Monoclinic Sc3VN4 from first principles

This crystal was derived from Sc3MoN4 (P2/c) by replacing Mo by Cr, then replacing Cr by V.

Method
The geometry is from r2SCAN (VASP, 520 eV cutoff) under symmetry constraints. Single-point runs followed with optPBE-vdW (VASP). Values from PBEsol (VASP) and the machine-learned potential MACE-MPA-0 follow a separate relaxation.

Computing times, on virtual CPUs of a shared Intel Xeon server
Method | k-points | One run
r2SCAN (VASP) | 6×5×6 | not given
r2SCAN (GPAW) | 6×5×6 | 60 min on 8 CPUs
PBEsol (VASP) | 6×5×6 | not given
optPBE-vdW (VASP) | 6×5×6 | not given
HSE06 (VASP) | 4×3×4 | not given
MACE-MPA-0 | n/a | under 1 s on 1 CPU
PBEsol+DMFT (w2dynamics) | 8×8×6 | not given
One run is the wall time to compute the 16-atom cell from scratch, at fixed geometry with those k-points, plus any analysis of its bands, orbitals and charges, which differs between methods. DMFT's k-points and times are for primitive cells, which can have fewer atoms, and one run covers its bands and all the iterations of its loop.

r2SCAN tends to overstate a metal's moments. optPBE-vdW is a nonlocal van der Waals functional whose exchange was fitted to molecular dimers. The density of states is a broadened average over interpolated bands, and can be 20% or more from the value at the Fermi level itself. Bulk Sc3VN4 was computed with one antiparallel order, which can lower its symmetry. At its relaxed geometry under PBEsol, the parallel order ends within 15 meV per magnetic atom, so the true order is left open. That test may not hold for r2SCAN, which finds much larger moments.

Properties
Formation energy (eV/atom): r2SCAN gives −1.959, PBEsol gives −1.852, MACE-MPA-0 gives −1.724
Volume per atom (Å³): r2SCAN gives 10.76, PBEsol gives 10.36, MACE-MPA-0 gives 10.62
Bulk modulus (GPa): MACE-MPA-0 gives 220
Density of states within 0.4 eV of E_F (states/eV per atom): r2SCAN gives 0.28, PBEsol gives 0.35, optPBE-vdW gives 0.36

It has no band gap in r2SCAN, and the states at the Fermi level are mainly V d. Dynamical mean-field theory (PBEsol+DMFT in w2dynamics; U = 5.8 eV and J = 0.64 eV on V d; a static U of 6 eV on N p) describes the paramagnet at 600 K. Such results depend on U and J, and some true Mott insulators stay metals. The paramagnet is a metal whose quasiparticles are damped, so its mass enhancement is rough. It has a mass enhancement of 2.3 and unscreened d moments of up to 1.1 μB.

Stability
At 0 K, MACE-MPA-0 finds no imaginary vibration in a supercell of 64 atoms.

Structure
data_Sc3VN4
_symmetry_space_group_name_H-M 'P2/c'
_symmetry_Int_Tables_number 13
_cell_length_a 5.422
_cell_length_b 6.223
_cell_length_c 5.432
_cell_angle_alpha 90
_cell_angle_beta 110.12
_cell_angle_gamma 90
loop_
_atom_site_label
_atom_site_fract_x
_atom_site_fract_y
_atom_site_fract_z
N1 0.2595 0.1178 0.0052
N2 0.255 0.631 0.0061
Sc1 0 0.123 0.25
Sc2 0 0.629 0.25
Sc3 0.5 0.3726 0.25
V1 0.5 0.1204 0.75